Relaxed structures: NbW3S7Se

In NbW3S7Se, one S atom in 14 (site 4 of 7) was replaced by Cl, As or Sb. All runs used one cell of 24 atoms, in which the atoms and the lattice relaxed.

Cl substituting for S (site 4 of 7) in NbW3S7Se (Cm), 1 in 14, relaxed in r2SCAN+D3(BJ):
24
Lattice="0.0001 6.4492 0.0002 1.1604 -3.2247 -5.4601 -12.7031 -1.6125 0.1551" pbc="T T T"
Cl -6.72 -3.225 -5.26
S -6.797 0 -5.272
Se -0.441 -1.612 -4.854
Se -0.442 1.612 -4.852
W -2.301 0 -4.279
W -2.301 3.225 -4.28
Nb -8.705 -3.225 -3.715
Nb -8.711 0 -3.738
S -10.443 -1.628 -3.124
S -10.443 1.627 -3.124
S -4.203 0 -2.796
S -4.201 3.225 -2.794
S -7.362 -1.607 -2.484
S -7.362 1.607 -2.484
S -1.179 0 -2.155
S -1.18 3.224 -2.155
W -2.875 1.611 -1.582
W -2.875 4.838 -1.582
W -9.277 -1.636 -1.038
W -9.277 1.635 -1.038
S -10.983 3.224 -0.476
S -10.937 0 -0.447
S -4.749 1.614 -0.064
S -4.748 4.835 -0.064

Cl substituting for S (site 4 of 7) in NbW3S7Se (Cm), 1 in 14, relaxed in rVV10:
24
Lattice="0.0002 6.542 0.0001 1.176 -3.271 -5.5375 -12.8046 -1.6359 0.172" pbc="T T T"
Cl -6.75 -3.271 -5.318
S -6.831 0 -5.333
Se -0.421 -1.636 -4.919
Se -0.422 1.635 -4.917
W -2.319 0 -4.337
W -2.319 3.271 -4.338
Nb -8.768 -3.271 -3.752
Nb -8.774 0 -3.779
S -10.532 -1.651 -3.158
S -10.532 1.65 -3.158
S -4.25 0 -2.833
S -4.248 3.271 -2.831
S -7.405 -1.63 -2.508
S -7.405 1.629 -2.508
S -1.178 0 -2.183
S -1.179 3.27 -2.184
W -2.901 1.635 -1.603
W -2.9 4.907 -1.603
W -9.347 -1.662 -1.042
W -9.347 1.661 -1.042
S -11.082 3.271 -0.47
S -11.03 0 -0.439
S -4.801 1.637 -0.063
S -4.801 4.905 -0.063

As substituting for S (site 4 of 7) in NbW3S7Se (Cm), 1 in 14, relaxed in r2SCAN+D3(BJ):
24
Lattice="-0.0001 6.4596 0 1.1595 -3.2298 -5.4762 -12.7132 -1.6147 0.1513" pbc="T T T"
As -6.568 -3.23 -5.268
S -6.819 0 -5.32
Se -0.449 -1.614 -4.859
Se -0.448 1.614 -4.86
W -2.309 0 -4.281
W -2.304 3.23 -4.28
Nb -8.727 -3.23 -3.793
Nb -8.715 0 -3.773
S -10.45 -1.611 -3.148
S -10.45 1.612 -3.148
S -4.206 0 -2.791
S -4.202 3.23 -2.791
S -7.392 -1.617 -2.517
S -7.392 1.618 -2.517
S -1.188 0 -2.155
S -1.187 3.23 -2.152
W -2.881 1.614 -1.576
W -2.882 4.846 -1.576
W -9.29 -1.561 -1.021
W -9.29 1.561 -1.021
S -11.02 0 -0.476
S -10.975 3.23 -0.478
S -4.75 1.612 -0.049
S -4.75 4.848 -0.049

As substituting for S (site 4 of 7) in NbW3S7Se (Cm), 1 in 14, relaxed in rVV10:
24
Lattice="-0.0005 6.5519 -0.0002 1.1758 -3.2759 -5.5526 -12.8307 -1.637 0.1658" pbc="T T T"
S -6.87 0.001 -5.381
As -6.605 -3.275 -5.331
Se -0.425 -1.637 -4.922
Se -0.425 1.637 -4.923
W -2.325 0 -4.338
W -2.319 3.276 -4.337
Nb -8.814 -3.275 -3.83
Nb -8.797 0.001 -3.82
S -10.558 -1.633 -3.184
S -10.559 1.635 -3.184
S -4.252 0 -2.827
S -4.247 3.276 -2.827
S -7.455 -1.639 -2.546
S -7.455 1.642 -2.546
S -1.184 0 -2.182
S -1.183 3.276 -2.179
W -2.904 1.637 -1.596
W -2.904 4.915 -1.597
W -9.38 -1.592 -1.026
W -9.38 1.594 -1.027
S -11.129 0.001 -0.471
S -11.096 3.277 -0.474
S -4.799 1.635 -0.048
S -4.8 4.917 -0.048

Sb substituting for S (site 4 of 7) in NbW3S7Se (Cm), 1 in 14, relaxed in r2SCAN+D3(BJ):
24
Lattice="-0.0001 6.4576 0 1.1653 -3.2288 -5.4459 -13.0483 -1.6142 0.0928" pbc="T T T"
Sb -6.575 -3.228 -5.258
S -7.161 0.001 -5.316
Se -0.455 -1.616 -4.834
Se -0.455 1.616 -4.834
W -2.314 0 -4.264
W -2.319 3.229 -4.269
Nb -9.076 -3.229 -3.837
Nb -9.062 0 -3.797
S -10.797 -1.625 -3.191
S -10.796 1.626 -3.191
S -4.227 0 -2.79
S -4.22 3.229 -2.782
S -7.72 -1.604 -2.551
S -7.719 1.604 -2.551
S -1.193 0 -2.144
S -1.196 3.228 -2.146
W -2.89 1.612 -1.577
W -2.89 4.845 -1.578
W -9.656 -1.592 -1.061
W -9.656 1.593 -1.061
S -11.357 0 -0.53
S -11.336 3.229 -0.542
S -4.765 1.62 -0.067
S -4.765 4.837 -0.067

Sb substituting for S (site 4 of 7) in NbW3S7Se (Cm), 1 in 14, relaxed in rVV10:
24
Lattice="-0.0002 6.546 0 1.1794 -3.273 -5.5241 -13.1786 -1.6361 0.1" pbc="T T T"
S -7.225 0.001 -5.39
Sb -6.614 -3.272 -5.311
Se -0.437 -1.638 -4.899
Se -0.437 1.637 -4.899
W -2.336 0 -4.321
W -2.34 3.273 -4.326
Nb -9.167 -3.272 -3.891
Nb -9.153 0.001 -3.85
S -10.914 -1.646 -3.236
S -10.913 1.648 -3.236
S -4.279 0 -2.828
S -4.27 3.273 -2.818
S -7.792 -1.624 -2.588
S -7.792 1.626 -2.588
S -1.194 0 -2.172
S -1.197 3.272 -2.174
W -2.918 1.633 -1.598
W -2.918 4.912 -1.598
W -9.755 -1.612 -1.078
W -9.755 1.613 -1.078
S -11.484 0.001 -0.536
S -11.461 3.274 -0.547
S -4.82 1.643 -0.065
S -4.82 4.903 -0.065
